Crystal record: Y2Mn2CoRuGe4 (C222)

This crystal was built from YMnFeGe2 (I-4m2) by replacing 50% of the Fe by Co in an ordered pattern, then replacing Fe by Ru.

How was it computed?
r2SCAN: meta-GGA DFT (our DFT code), gave the structure
HSE06: hybrid DFT (our DFT code), relaxed for itself
PBEsol: plane-wave DFT (our DFT code), relaxed for itself

Computing times, on virtual CPUs of a shared AMD EPYC server
Method | k-points | One run
r2SCAN (our DFT code) | 6×6×6 | 2.8 min on 2 CPUs
PBEsol (our DFT code) | 6×6×6 | 2.4 min on 2 CPUs
MVS (VASP) | 6×6×6 | not given
r2SCAN+rVV10 (our DFT code) | 6×6×6 | 1.9 min on 2 CPUs
HSE06 (our DFT code) | 6×6×6 | 2.5 min on 12 CPUs
PBEsol+DMFT (w2dynamics) | 6×8×8 | not given
One run is the wall time to compute the 10-atom cell from scratch, at fixed geometry with those k-points, plus any analysis of its bands, orbitals and charges, which differs between methods. DMFT's k-points and times are for primitive cells, which can have fewer atoms, and one run covers its bands and all the iterations of its loop.

r2SCAN tends to overstate a metal's moments. The formation energy's elemental references include antiferromagnetic fcc Mn. HSE06 tends to make a metal's bands too wide and its moments too large, so a GGA is often nearer to measurement. Bulk Y2Mn2CoRuGe4 was computed with parallel spins. At its relaxed geometry under PBEsol, the lower of two antiparallel starts ends within 15 meV per magnetic atom, so the true order is left open. That test may not hold for r2SCAN, which finds much larger moments.

Where are the atoms?
{"space_group": "C222 (No. 21)", "abc_angstrom": [5.653, 10.656, 5.653], "angles": [90, 90, 90], "sites": [["Mn", "2c", 0, 0.5, 0.5], ["Mn", "2a", 0, 0, 0], ["Co", "2d", 0, 0, 0.5], ["Ru", "2b", 0, 0.5, 0], ["Ge", "8l", 0.2455, 0.1315, 0.2552], ["Y", "4k", 0.25, 0.75, 0.2463]]}

What is known of its stability?
At 0 K, r2SCAN finds no imaginary vibration at the zone centre.

What does the calculation predict?
Method | Formation energy (eV/atom) | Spin moment per atom (μB) | Volume per atom (Å³) | Bulk modulus (GPa)
r2SCAN | −0.635 | 0.71 | 17.03 | n/a
HSE06 | −0.638 | 0.88 | 17.66 | n/a
PBEsol | −0.595 | 0.52 | 16.31 | 133

It has no band gap in r2SCAN. It has none in HSE06 either. The hybrid HISS in our DFT code has no result, as its electronic state failed the program's own checks. Dynamical mean-field theory (PBEsol+DMFT in w2dynamics; U = 7.3 eV and J = 0.88 eV on Co d; U = 6 eV and J = 0.76 eV on Mn d; U = 4.7 eV and J = 0.62 eV on Ru d) describes the paramagnet at 600 K. Such results depend on U and J. The paramagnet is a bad metal, in which d electrons of Mn scatter too strongly to form quasiparticles, so it has no mass enhancement. It has unscreened d moments of up to 2.9 μB.